Relaxed structures: Mn3Fe4

Films of Mn3Fe4 with (0001) faces were cut to different thicknesses. Each has the bulk's composition, and bare surfaces. Indices refer to the conventional cell of the ordered crystal (R-3m). On the cubic axes of the simpler crystal in which Mn and Fe aren't told apart, (0001) is of the type {111}. The in-plane lattice was held at the bulk's, and all atoms relaxed.

The (0001) surface of Mn3Fe4 (R-3m), 5.6 Å film, spin-polarized, relaxed in PBEsol (Quantum ESPRESSO) (doubtful):
7
Lattice="3.9332 0 0 -1.9666 3.4063 0 0 0 17.7914" pbc="T T F"
Fe 0 2.271 6.595
Fe 0 0 7.682
Mn 1.967 1.135 7.743
Mn 0 2.271 8.896
Mn 0 0 10.048
Fe 1.967 1.135 10.11
Fe 0 2.271 11.196

The (0001) surface of Mn3Fe4 (R-3m), 11.2 Å film, spin-polarized, relaxed in PBEsol (Quantum ESPRESSO) (doubtful):
14
Lattice="3.9332 0 0 -1.9666 3.4063 0 0 0 23.3846" pbc="T T F"
Fe 0 2.271 6.586
Mn 1.967 1.135 7.552
Fe 0 0 7.667
Mn 0 2.271 8.931
Fe 1.967 1.135 9.739
Mn 0 0 10.432
Fe 0 2.271 11.269
Fe 1.967 1.135 12.116
Mn 0 0 12.953
Fe 0 2.271 13.645
Mn 1.967 1.135 14.454
Fe 0 0 15.718
Mn 0 2.271 15.833
Fe 1.967 1.135 16.799
